Relaxed structures from a DFT study of W on In's site in InP (F-43m)

They can include metastable forms, forms that only their symmetry keeps from distorting, and reference structures, such as a clean host or a free molecule. Many lattices were held, and may come from another functional.

A supercell with the defect (31 In, 32 P and 1 W atoms, charge +1, net moment 2 μB), relaxed in r2SCAN:
64
Lattice="0 11.8937 0 -11.8937 0 0 0 0 11.8937" pbc="T T T"
In -5.947 -0.001 0
W 0 0 0
In -2.96 2.959 0.022
In -5.948 5.946 0.001
In 0 5.946 0
In -8.934 8.934 0.022
P -10.522 1.371 1.372
P -1.372 10.522 1.372
P -4.464 1.485 1.485
P -7.45 4.444 1.483
P -1.485 4.464 1.485
P -10.409 7.429 1.485
P -4.445 7.449 1.482
P -7.43 10.408 1.485
In -2.96 0.022 2.96
In -5.949 2.975 2.976
In -0.022 2.959 2.96
In -8.919 5.944 2.976
In -2.976 5.948 2.976
In -11.872 8.934 2.96
In -5.945 8.918 2.976
In -8.935 11.871 2.959
P -7.45 1.481 4.445
P -10.412 4.444 4.445
P -1.482 7.449 4.444
P -4.445 10.411 4.445
P -1.485 1.485 4.465
P -4.461 4.46 4.461
P -7.433 7.432 4.461
P -10.409 10.408 4.464
In -5.948 -0.001 5.948
In 0 -0.001 5.947
In -8.918 2.975 5.945
In -2.976 2.975 5.949
In -5.947 5.946 5.947
In -0.001 5.946 5.947
In -8.919 8.917 5.949
In -2.976 8.918 5.945
P -10.409 1.485 7.429
P -4.445 1.481 7.45
P -1.483 4.444 7.45
P -7.433 4.46 7.433
P -10.412 7.449 7.45
P -4.461 7.432 7.433
P -7.45 10.411 7.45
P -1.485 10.408 7.43
In -8.935 0.022 8.935
In -11.872 2.959 8.934
In -5.945 2.975 8.919
In -8.918 5.948 8.918
In -2.976 5.944 8.919
In -5.949 8.917 8.919
In -0.022 8.934 8.935
In -2.959 11.871 8.935
P -7.43 1.485 10.409
P -4.445 4.444 10.412
P -10.409 4.464 10.409
P -7.45 7.449 10.412
P -1.485 7.429 10.409
P -4.464 10.408 10.409
P -1.372 1.371 10.522
P -10.522 10.522 10.522
In -8.935 2.959 11.872
In -2.96 8.934 11.872

A supercell with the defect (107 In, 108 P and 1 W atoms, charge +1, net moment 2 μB), relaxed in r2SCAN:
216
Lattice="0 17.8406 0 -17.8406 0 0 0 0 17.8406" pbc="T T T"
In -11.881 0.001 -0.001
In -5.96 0 0
In -8.92 2.975 0
In -2.958 2.958 0.024
In -11.907 5.934 -0.002
In -5.934 5.934 0.001
In 0.001 5.959 -0.001
In -14.866 8.92 0
In -8.92 8.921 0
In -2.975 8.92 0
In -11.907 11.907 0.001
In -5.934 11.906 -0.002
In 0 11.881 0
In -14.883 14.882 0.023
In -8.921 14.866 0
P -16.471 1.37 1.372
P -1.366 16.475 1.366
P -10.404 1.487 1.487
P -4.466 1.484 1.484
P -13.405 4.435 1.484
P -7.432 4.459 1.485
P -1.484 4.466 1.484
P -16.353 7.436 1.487
P -10.414 7.427 1.482
P -4.459 7.432 1.485
P -13.382 10.409 1.485
P -7.426 10.414 1.482
P -1.488 10.404 1.488
P -16.357 13.375 1.484
P -10.409 13.382 1.485
P -4.435 13.406 1.484
P -13.375 16.357 1.483
P -7.437 16.353 1.488
In -8.921 0 2.975
In -2.957 0.023 2.957
In -11.895 2.97 2.97
In -5.951 2.978 2.979
In -0.023 2.958 2.958
In -14.871 5.945 2.969
In -8.922 5.947 2.972
In -2.979 5.95 2.979
In -11.894 8.919 2.972
In -5.947 8.922 2.972
In 0 8.92 2.975
In -14.863 11.89 2.979
In -8.919 11.894 2.972
In -2.97 11.895 2.97
In -17.818 14.884 2.957
In -11.891 14.862 2.978
In -5.945 14.871 2.97
In -14.883 17.817 2.958
P -13.405 1.484 4.435
P -16.356 4.435 4.436
P -1.484 13.406 4.435
P -4.435 16.357 4.435
P -7.432 1.485 4.459
P -1.484 1.484 4.466
P -10.41 4.457 4.457
P -4.461 4.461 4.461
P -13.384 7.43 4.457
P -7.434 7.434 4.458
P -1.485 7.432 4.459
P -16.355 10.408 4.459
P -10.407 10.407 4.458
P -4.457 10.41 4.457
P -13.38 13.38 4.461
P -7.43 13.384 4.457
P -16.357 16.357 4.466
P -10.409 16.355 4.459
In -11.907 -0.001 5.934
In -5.934 0.001 5.934
In -14.871 2.97 5.946
In -8.922 2.972 5.947
In -11.895 5.946 5.946
In -5.95 5.95 5.95
In -0.001 5.934 5.934
In -14.869 8.919 5.947
In -8.92 8.92 5.947
In -2.972 8.922 5.947
In -11.891 11.891 5.949
In -5.946 11.895 5.946
In 0.002 11.906 5.934
In -8.919 14.869 5.947
In -2.97 14.871 5.945
In 0 0 5.96
In -2.979 2.978 5.951
In -14.863 14.862 5.951
P -16.353 1.487 7.437
P -10.414 1.483 7.426
P -4.459 1.485 7.432
P -13.384 4.457 7.43
P -7.434 4.458 7.434
P -1.485 4.459 7.432
P -16.358 7.426 7.426
P -10.408 7.433 7.432
P -4.458 7.434 7.434
P -13.383 10.407 7.434
P -7.433 10.408 7.433
P -1.482 10.414 7.426
P -16.355 13.382 7.432
P -10.407 13.383 7.434
P -4.457 13.384 7.43
P -13.382 16.355 7.432
P -7.426 16.359 7.426
P -1.488 16.353 7.437
In -14.866 0 8.921
In -8.92 0 8.92
In -2.975 0 8.921
In -11.894 2.972 8.919
In -5.947 2.972 8.922
In 0 2.975 8.921
In -14.869 5.947 8.919
In -8.92 5.947 8.92
In -2.972 5.947 8.922
In -11.893 8.921 8.92
In -5.947 8.92 8.92
In 0 8.92 8.92
In -14.869 11.894 8.922
In -8.92 11.894 8.92
In -2.972 11.893 8.919
In -11.894 14.869 8.922
In -5.947 14.869 8.919
In 0 14.866 8.921
P -13.382 1.486 10.409
P -7.426 1.483 10.414
P -1.487 1.487 10.404
P -16.355 4.459 10.409
P -10.406 4.458 10.406
P -4.457 4.457 10.411
P -13.382 7.434 10.406
P -7.432 7.433 10.408
P -1.482 7.427 10.414
P -16.358 10.415 10.414
P -10.408 10.408 10.408
P -4.458 10.407 10.407
P -13.384 13.384 10.411
P -7.434 13.383 10.407
P -1.485 13.382 10.409
P -16.353 16.353 10.404
P -10.414 16.359 10.414
P -4.459 16.355 10.409
In -11.907 0.001 11.907
In -5.934 -0.001 11.907
In 0 0 11.882
In -14.862 2.979 11.89
In -8.919 2.972 11.894
In -2.969 2.969 11.895
In -5.946 5.946 11.895
In 0.002 5.934 11.907
In -11.89 5.95 11.89
In -14.869 8.922 11.894
In -8.92 8.921 11.893
In -2.972 8.919 11.894
In -11.895 11.895 11.895
In -5.95 11.891 11.891
In -0.001 11.907 11.907
In -14.871 14.871 11.895
In -8.922 14.869 11.894
In -2.979 14.862 11.89
P -16.356 1.484 13.375
P -10.408 1.486 13.382
P -4.436 1.484 13.405
P -1.484 4.435 13.405
P -13.379 4.462 13.379
P -7.43 4.457 13.384
P -16.355 7.432 13.382
P -10.406 7.434 13.382
P -4.457 7.43 13.384
P -13.384 10.41 13.384
P -7.434 10.407 13.383
P -1.485 10.409 13.382
P -16.356 13.405 13.405
P -10.411 13.384 13.384
P -4.461 13.379 13.38
P -13.405 16.357 13.405
P -7.432 16.355 13.382
P -1.484 16.357 13.375
In -14.883 0.022 14.883
In -8.921 0 14.866
In -17.819 2.957 14.883
In -11.89 2.979 14.862
In -5.946 2.97 14.871
In -8.919 5.947 14.869
In -2.97 5.945 14.871
In -14.862 5.95 14.862
In -11.894 8.922 14.869
In -5.947 8.919 14.869
In 0 8.92 14.866
In -14.871 11.894 14.871
In -8.922 11.894 14.869
In -2.979 11.89 14.863
In -11.895 14.871 14.871
In -5.951 14.862 14.863
In -0.024 14.882 14.883
In -2.958 17.817 14.883
P -13.375 1.484 16.356
P -7.437 1.487 16.353
P -4.436 4.435 16.357
P -16.356 4.466 16.356
P -10.408 4.459 16.355
P -13.382 7.432 16.355
P -7.426 7.426 16.358
P -1.487 7.436 16.353
P -16.353 10.404 16.353
P -10.414 10.414 16.358
P -4.459 10.408 16.355
P -13.406 13.405 16.356
P -7.432 13.382 16.356
P -1.484 13.375 16.357
P -10.404 16.353 16.353
P -4.466 16.357 16.357
P -1.372 1.37 16.471
P -16.471 16.469 16.47
W -17.837 0.003 17.837
In -14.883 2.958 17.818
In -2.957 14.884 17.818

A supercell with the defect (31 In, 32 P and 1 W atoms, charge +1, net moment 2 μB), relaxed in HSE06 with r2SCAN's correction to the forces for the k-mesh:
64
Lattice="0 11.8446 0 -11.8446 0 0 0 0 11.8446" pbc="T T T"
In -5.923 0 0
W -0.001 -0.001 0.001
In -2.95 2.949 0.025
In -5.923 5.921 0.001
In 0 5.922 0
In -8.895 8.894 0.025
P -10.471 1.374 1.371
P -1.373 10.472 1.373
P -4.445 1.48 1.478
P -7.417 4.427 1.475
P -1.478 4.448 1.478
P -10.365 7.399 1.478
P -4.426 7.419 1.476
P -7.397 10.367 1.478
In -2.951 0.022 2.951
In -0.025 2.949 2.95
In -5.925 2.962 2.964
In -8.882 5.919 2.964
In -2.964 5.924 2.964
In -11.823 8.894 2.951
In -5.921 8.881 2.964
In -8.895 11.82 2.95
P -7.417 1.477 4.425
P -1.478 1.48 4.445
P -10.368 4.428 4.426
P -4.441 4.443 4.441
P -7.402 7.403 4.441
P -1.475 7.419 4.426
P -10.365 10.366 4.445
P -4.426 10.369 4.426
In 0 0 5.923
In -8.882 2.963 5.92
In -2.964 2.962 5.925
In -5.923 5.921 5.923
In -0.001 5.921 5.923
In -8.882 8.88 5.925
In -2.964 8.881 5.921
In -5.923 11.843 5.923
P -10.364 1.48 7.397
P -4.425 1.477 7.417
P -7.401 4.443 7.401
P -1.475 4.427 7.417
P -10.368 7.419 7.417
P -4.441 7.403 7.402
P -7.417 10.37 7.417
P -1.478 10.367 7.397
In -8.895 0.023 8.895
In -11.822 2.949 8.895
In -5.92 2.963 8.882
In -8.882 5.925 8.882
In -2.964 5.919 8.882
In -5.925 8.881 8.882
In -0.025 8.894 8.896
In -2.95 11.82 8.896
P -7.397 1.48 10.364
P -10.364 4.448 10.364
P -4.425 4.428 10.368
P -7.417 7.419 10.368
P -1.478 7.4 10.365
P -4.445 10.366 10.365
P -1.371 1.374 10.471
P -10.471 10.474 10.471
In -8.895 2.949 11.821
In -2.951 8.894 11.823

A supercell with the defect (31 In, 32 P and 1 W atoms, charge +1, net moment 2 μB), relaxed in PBEsol with r2SCAN's correction to the forces for the k-mesh:
64
Lattice="0 11.8636 0 -11.8636 0 0 0 0 11.8636" pbc="T T T"
In -5.932 0 0
In -2.949 2.949 0.018
In -5.933 5.931 0
In 0 5.932 0
In -8.915 8.915 0.018
W -0.002 11.862 0.002
P -10.504 1.36 1.356
P -1.358 10.505 1.358
P -4.45 1.482 1.478
P -7.429 4.434 1.478
P -1.478 4.454 1.478
P -10.382 7.413 1.478
P -4.433 7.431 1.479
P -7.41 10.385 1.478
In -0.018 2.949 2.949
In -8.915 11.845 2.949
In -2.952 0.019 2.952
In -5.933 2.965 2.968
In -8.898 5.93 2.968
In -2.969 5.929 2.969
In -11.845 8.911 2.952
In -5.934 8.895 2.969
P -7.43 1.479 4.432
P -10.384 4.434 4.432
P -4.449 4.449 4.449
P -7.415 7.415 4.449
P -1.479 7.431 4.432
P -4.433 10.385 4.432
P -1.479 1.482 4.45
P -10.382 10.385 4.45
In -5.933 -0.001 5.933
In 0 0 5.932
In -8.897 2.967 5.932
In -2.968 2.965 5.933
In -5.933 5.931 5.933
In 0 5.931 5.933
In -8.899 8.895 5.933
In -2.969 8.895 5.934
P -10.382 1.482 7.41
P -4.432 1.479 7.43
P -7.413 4.45 7.413
P -1.478 4.434 7.429
P -10.384 7.431 7.43
P -4.449 7.415 7.414
P -7.43 10.385 7.429
P -1.478 10.385 7.41
In -8.914 0.018 8.914
In -11.846 2.949 8.914
In -5.932 2.966 8.897
In -8.897 5.932 8.897
In -2.968 5.931 8.898
In -5.933 8.896 8.898
In -0.018 8.915 8.915
In -2.949 11.845 8.915
P -7.41 1.482 10.382
P -4.432 4.434 10.384
P -10.382 4.454 10.382
P -7.429 7.431 10.384
P -1.479 7.414 10.382
P -4.45 10.385 10.382
P -1.356 1.36 10.504
P -10.504 10.508 10.504
In -8.915 2.949 11.846
In -2.953 8.911 11.846
